Relaxed structures: Mo3TlSe3

In Mo3TlSe3, one Tl atom in 4 was replaced by Ag or In. All runs used one cell of 28 atoms, in which the atoms and the lattice relaxed.

Ag substituting for Tl in Mo3TlSe3 (P63/m), 1 in 4, relaxed in PBEsol (GPAW):
28
Lattice="8.6794 0.2065 0 -4.1609 7.6901 0 0 0 8.9655" pbc="T T T"
Mo 7.189 0.485 1.112
Mo 1.033 1.068 1.121
Se -0.885 2.803 1.124
Tl 4.337 2.805 1.093
Se 2.473 5.631 1.148
Mo 4.972 6.38 1.121
Se -1.24 6.963 1.11
Se 5.775 0.923 3.357
Mo -0.438 1.417 3.357
Se 2.032 2.144 3.357
Se 5.41 4.991 3.357
Ag 0.205 6.385 3.357
Mo 3.474 6.718 3.357
Mo -2.66 7.299 3.357
Mo 7.189 0.485 5.602
Mo 1.033 1.068 5.593
Se -0.885 2.803 5.59
Tl 4.337 2.805 5.621
Se 2.473 5.631 5.567
Mo 4.972 6.38 5.593
Se -1.24 6.963 5.605
Se 5.743 0.773 7.84
Mo -0.475 1.397 7.84
Se 2.004 2.158 7.84
Tl 0.168 4.975 7.84
Se 5.41 4.981 7.84
Mo 3.477 6.71 7.84
Mo -2.684 7.304 7.84

In substituting for Tl in Mo3TlSe3 (P63/m), 1 in 4, relaxed in PBEsol (GPAW):
{"group": "P-6", "cell": {"a": 8.846, "c": 8.945}, "sites": [["In", "1a", 0, 0, 0], ["Mo", "3j", 0.4798, 0.1799, 0], ["Mo", "3k", 0.4797, 0.1801, 0.5], ["Mo", "6l", 0.5134, 0.3671, 0.25], ["Se", "3j", 0.0345, 0.6347, 0], ["Se", "3k", 0.035, 0.6332, 0.5], ["Se", "6l", 0.2978, 0.0336, 0.2496], ["Tl", "1b", 0, 0, 0.5], ["Tl", "2h", "1/3", "2/3", 0.2498]]}
